Relaxed structures: TiWCu

Films of TiWCu with (100) faces were cut to different thicknesses. Each has the bulk's composition, and bare surfaces. Indices refer to the conventional cell of the ordered crystal (P4/nmm). The in-plane lattice was held at the bulk's, and all atoms relaxed.

The (100) surface of TiWCu (P4/nmm), 4.7 Å film, relaxed in r2SCAN:
9
Lattice="3.1453 0 0 0 8.8409 0 0 0 16.13" pbc="T T F"
Ti 1.573 2.063 6.526
Cu 1.573 8.216 6.522
W 1.573 5.182 6.86
Cu 0 0.638 8.065
W 0 3.441 8.065
Ti 0 6.963 8.065
W 1.573 5.182 9.27
Ti 1.573 2.063 9.604
Cu 1.573 8.216 9.608

The (100) surface of TiWCu (P4/nmm), 4.7 Å film, relaxed in PBEsol:
9
Lattice="3.13 0 0 0 8.7666 0 0 0 16.13" pbc="T T F"
Ti 1.565 2.059 6.532
Cu 1.565 8.135 6.53
W 1.565 5.138 6.847
Cu 0 0.635 8.065
W 0 3.422 8.065
Ti 0 6.89 8.065
W 1.565 5.138 9.283
Ti 1.565 2.059 9.598
Cu 1.565 8.135 9.6

The (100) surface of TiWCu (P4/nmm), 4.7 Å film, relaxed in r2SCAN+D3(BJ):
9
Lattice="3.1288 0 0 0 8.782 0 0 0 16.13" pbc="T T F"
Ti 1.564 2.05 6.517
Cu 1.564 8.158 6.508
W 1.564 5.148 6.852
Cu 0 0.634 8.065
W 0 3.419 8.065
Ti 0 6.919 8.065
W 1.564 5.148 9.278
Ti 1.564 2.05 9.613
Cu 1.564 8.158 9.622

The (100) surface of TiWCu (P4/nmm), 6.3 Å film, relaxed in r2SCAN:
12
Lattice="3.1453 0 0 0 8.8409 0 0 0 17.695" pbc="T T F"
Ti 1.573 2.154 6.521
Cu 1.573 8.218 6.563
W 1.573 5.126 6.654
Cu 0 0.661 7.996
W 0 3.652 8.009
Ti 0 6.816 7.997
Ti 1.573 2.025 9.698
W 1.573 5.188 9.686
Cu 1.573 8.18 9.698
W 0 3.715 11.041
Cu 0 0.622 11.132
Ti 0 6.687 11.174

The (100) surface of TiWCu (P4/nmm), 6.3 Å film, relaxed in PBEsol:
12
Lattice="3.13 0 0 0 8.7666 0 0 0 17.695" pbc="T T F"
Ti 1.565 2.144 6.515
Cu 1.565 8.136 6.565
W 1.565 5.094 6.663
Cu 0 0.66 8.001
W 0 3.611 8.023
Ti 0 6.755 8.007
Ti 1.565 2.012 9.688
W 1.565 5.156 9.672
Cu 1.565 8.106 9.694
W 0 3.672 11.032
Cu 0 0.63 11.13
Ti 0 6.623 11.18

The (100) surface of TiWCu (P4/nmm), 6.3 Å film, relaxed in r2SCAN+D3(BJ):
12
Lattice="3.1288 0 0 0 8.782 0 0 0 17.695" pbc="T T F"
Ti 1.564 2.145 6.506
W 1.564 5.086 6.635
Cu 1.564 8.163 6.55
Cu 0 0.657 7.996
W 0 3.622 8.014
Ti 0 6.772 7.997
Ti 1.564 2.01 9.697
W 1.564 5.16 9.681
Cu 1.564 8.125 9.699
Cu 0 0.619 11.145
W 0 3.696 11.06
Ti 0 6.637 11.189

The (100) surface of TiWCu (P4/nmm), 7.8 Å film, relaxed in r2SCAN:
15
Lattice="3.1453 0 0 0 8.8409 0 0 0 19.2599" pbc="T T F"
Ti 1.573 2.152 6.551
W 1.573 5.142 6.637
Cu 1.573 8.201 6.558
Cu 0 0.633 7.995
W 0 3.641 8.05
Ti 0 6.789 7.991
Ti 1.573 2.012 9.63
W 1.573 5.176 9.63
Cu 1.573 8.184 9.63
W 0 3.641 11.21
Cu 0 0.633 11.265
Ti 0 6.789 11.269
W 1.573 5.142 12.623
Ti 1.573 2.152 12.709
Cu 1.573 8.201 12.702

The (100) surface of TiWCu (P4/nmm), 7.8 Å film, relaxed in PBEsol:
15
Lattice="3.13 0 0 0 8.7666 0 0 0 19.2599" pbc="T T F"
Ti 1.565 2.129 6.561
Cu 1.565 8.118 6.56
W 1.565 5.126 6.681
Cu 0 0.628 8.008
Ti 0 6.736 8.005
W 0 3.595 8.057
Ti 1.565 1.998 9.63
W 1.565 5.128 9.63
Cu 1.565 8.119 9.63
W 0 3.595 11.203
Cu 0 0.628 11.252
Ti 0 6.736 11.255
W 1.565 5.126 12.579
Ti 1.565 2.129 12.699
Cu 1.565 8.118 12.7

The (100) surface of TiWCu (P4/nmm), 7.8 Å film, relaxed in r2SCAN+D3(BJ):
15
Lattice="3.1288 0 0 0 8.782 0 0 0 19.2599" pbc="T T F"
Ti 1.564 2.145 6.537
W 1.564 5.097 6.605
Cu 1.564 8.148 6.55
Cu 0 0.631 7.995
Ti 0 6.746 7.989
W 0 3.615 8.052
Ti 1.564 1.992 9.63
W 1.564 5.15 9.63
Cu 1.564 8.127 9.63
W 0 3.615 11.208
Cu 0 0.631 11.265
Ti 0 6.746 11.271
Ti 1.564 2.145 12.723
W 1.564 5.097 12.655
Cu 1.564 8.148 12.71
